Relaxed structures: PtNi

Hydrostatic pressure was applied to PtNi. The atoms and the lattice relaxed at each pressure.

PtNi (P4/mmm), at 4 GPa, relaxed in PBEsol (VASP):
{"group": "P4/mmm", "cell": {"a": 2.669, "c": 3.523}, "sites": [["Ni", "1a", 0, 0, 0], ["Pt", "1d", 0.5, 0.5, 0.5]]}

PtNi (P4/mmm), at 8 GPa, relaxed in PBEsol (VASP):
{"group": "P4/mmm", "cell": {"a": 2.659, "c": 3.502}, "sites": [["Ni", "1a", 0, 0, 0], ["Pt", "1d", 0.5, 0.5, 0.5]]}

PtNi (P4/mmm), at 16 GPa, relaxed in PBEsol (VASP):
{"group": "P4/mmm", "cell": {"a": 2.64, "c": 3.464}, "sites": [["Ni", "1a", 0, 0, 0], ["Pt", "1d", 0.5, 0.5, 0.5]]}
